Relaxed structures: SrLaPt2P2

Biaxial strain was applied to SrLaPt2P2 in the (0001) plane. Positive strain is tensile. The atoms and the rest of the lattice relaxed, so that the only stress is the imposed one.

SrLaPt2P2 (P-3m1), relaxed in PBEsol (GPAW):
{"group": "P-3m1", "cell": {"a": 4.147, "c": 8.499}, "sites": [["La", "1b", 0, 0, 0.5], ["P", "2d", "1/3", "2/3", 0.7377], ["Pt", "2d", "1/3", "2/3", 0.2554], ["Sr", "1a", 0, 0, 0]]}

SrLaPt2P2 (P-3m1), relaxed in MS-PBEl (VASP):
{"group": "P-3m1", "cell": {"a": 4.165, "c": 8.655}, "sites": [["La", "1b", 0, 0, 0.5], ["P", "2d", "1/3", "2/3", 0.7399], ["Pt", "2d", "1/3", "2/3", 0.2601], ["Sr", "1a", 0, 0, 0]]}

SrLaPt2P2 (P-3m1), -2% biaxial strain in the (0001) plane, relaxed in r2SCAN (VASP):
{"group": "P-3m1", "cell": {"a": 4.087, "c": 8.749}, "sites": [["La", "1b", 0, 0, 0.5], ["P", "2d", "1/3", "2/3", 0.7403], ["Pt", "2d", "1/3", "2/3", 0.2557], ["Sr", "1a", 0, 0, 0]]}

SrLaPt2P2 (P-3m1), -2% biaxial strain in the (0001) plane, relaxed in PBEsol (GPAW):
{"group": "P-3m1", "cell": {"a": 4.064, "c": 8.653}, "sites": [["La", "1b", 0, 0, 0.5], ["P", "2d", "1/3", "2/3", 0.7373], ["Pt", "2d", "1/3", "2/3", 0.254], ["Sr", "1a", 0, 0, 0]]}

SrLaPt2P2 (P-3m1), -2% biaxial strain in the (0001) plane, relaxed in MS-PBEl (VASP):
{"group": "P-3m1", "cell": {"a": 4.082, "c": 8.796}, "sites": [["La", "1b", 0, 0, 0.5], ["P", "2d", "1/3", "2/3", 0.74], ["Pt", "2d", "1/3", "2/3", 0.2589], ["Sr", "1a", 0, 0, 0]]}

SrLaPt2P2 (P-3m1), -1% biaxial strain in the (0001) plane, relaxed in r2SCAN (VASP):
{"group": "P-3m1", "cell": {"a": 4.129, "c": 8.675}, "sites": [["La", "1b", 0, 0, 0.5], ["P", "2d", "1/3", "2/3", 0.7404], ["Pt", "2d", "1/3", "2/3", 0.2563], ["Sr", "1a", 0, 0, 0]]}

SrLaPt2P2 (P-3m1), -1% biaxial strain in the (0001) plane, relaxed in PBEsol (GPAW):
{"group": "P-3m1", "cell": {"a": 4.106, "c": 8.573}, "sites": [["La", "1b", 0, 0, 0.5], ["P", "2d", "1/3", "2/3", 0.7377], ["Pt", "2d", "1/3", "2/3", 0.2548], ["Sr", "1a", 0, 0, 0]]}

SrLaPt2P2 (P-3m1), -1% biaxial strain in the (0001) plane, relaxed in MS-PBEl (VASP):
{"group": "P-3m1", "cell": {"a": 4.123, "c": 8.722}, "sites": [["La", "1b", 0, 0, 0.5], ["P", "2d", "1/3", "2/3", 0.7401], ["Pt", "2d", "1/3", "2/3", 0.2596], ["Sr", "1a", 0, 0, 0]]}

SrLaPt2P2 (P-3m1), +1% biaxial strain in the (0001) plane, relaxed in r2SCAN (VASP):
{"group": "P-3m1", "cell": {"a": 4.212, "c": 8.549}, "sites": [["La", "1b", 0, 0, 0.5], ["P", "2d", "1/3", "2/3", 0.7403], ["Pt", "2d", "1/3", "2/3", 0.2573], ["Sr", "1a", 0, 0, 0]]}

SrLaPt2P2 (P-3m1), +1% biaxial strain in the (0001) plane, relaxed in PBEsol (GPAW):
{"group": "P-3m1", "cell": {"a": 4.189, "c": 8.433}, "sites": [["La", "1b", 0, 0, 0.5], ["P", "2d", "1/3", "2/3", 0.7376], ["Pt", "2d", "1/3", "2/3", 0.256], ["Sr", "1a", 0, 0, 0]]}

SrLaPt2P2 (P-3m1), +1% biaxial strain in the (0001) plane, relaxed in MS-PBEl (VASP):
{"group": "P-3m1", "cell": {"a": 4.207, "c": 8.596}, "sites": [["La", "1b", 0, 0, 0.5], ["P", "2d", "1/3", "2/3", 0.7397], ["Pt", "2d", "1/3", "2/3", 0.2605], ["Sr", "1a", 0, 0, 0]]}

SrLaPt2P2 (P-3m1), +2% biaxial strain in the (0001) plane, relaxed in r2SCAN (VASP):
{"group": "P-3m1", "cell": {"a": 4.254, "c": 8.491}, "sites": [["La", "1b", 0, 0, 0.5], ["P", "2d", "1/3", "2/3", 0.7401], ["Pt", "2d", "1/3", "2/3", 0.2577], ["Sr", "1a", 0, 0, 0]]}

SrLaPt2P2 (P-3m1), +2% biaxial strain in the (0001) plane, relaxed in PBEsol (GPAW):
{"group": "P-3m1", "cell": {"a": 4.23, "c": 8.37}, "sites": [["La", "1b", 0, 0, 0.5], ["P", "2d", "1/3", "2/3", 0.7375], ["Pt", "2d", "1/3", "2/3", 0.2565], ["Sr", "1a", 0, 0, 0]]}

SrLaPt2P2 (P-3m1), +2% biaxial strain in the (0001) plane, relaxed in MS-PBEl (VASP):
{"group": "P-3m1", "cell": {"a": 4.248, "c": 8.541}, "sites": [["La", "1b", 0, 0, 0.5], ["P", "2d", "1/3", "2/3", 0.7394], ["Pt", "2d", "1/3", "2/3", 0.2609], ["Sr", "1a", 0, 0, 0]]}

SrLaPt2P2 (P-3m1), +2% biaxial strain in the (0001) plane, other dimensions held, relaxed in r2SCAN (VASP):
{"group": "P-3m1", "cell": {"a": 4.254, "c": 8.609}, "sites": [["La", "1b", 0, 0, 0.5], ["P", "2d", "1/3", "2/3", 0.7396], ["Pt", "2d", "1/3", "2/3", 0.2586], ["Sr", "1a", 0, 0, 0]]}

SrLaPt2P2 (P-3m1), +2% biaxial strain in the (0001) plane, other dimensions held, relaxed in PBEsol (GPAW):
{"group": "P-3m1", "cell": {"a": 4.23, "c": 8.499}, "sites": [["La", "1b", 0, 0, 0.5], ["P", "2d", "1/3", "2/3", 0.7369], ["Pt", "2d", "1/3", "2/3", 0.2575], ["Sr", "1a", 0, 0, 0]]}

SrLaPt2P2 (P-3m1), +2% biaxial strain in the (0001) plane, other dimensions held, relaxed in MS-PBEl (VASP):
{"group": "P-3m1", "cell": {"a": 4.248, "c": 8.655}, "sites": [["La", "1b", 0, 0, 0.5], ["P", "2d", "1/3", "2/3", 0.739], ["Pt", "2d", "1/3", "2/3", 0.2618], ["Sr", "1a", 0, 0, 0]]}
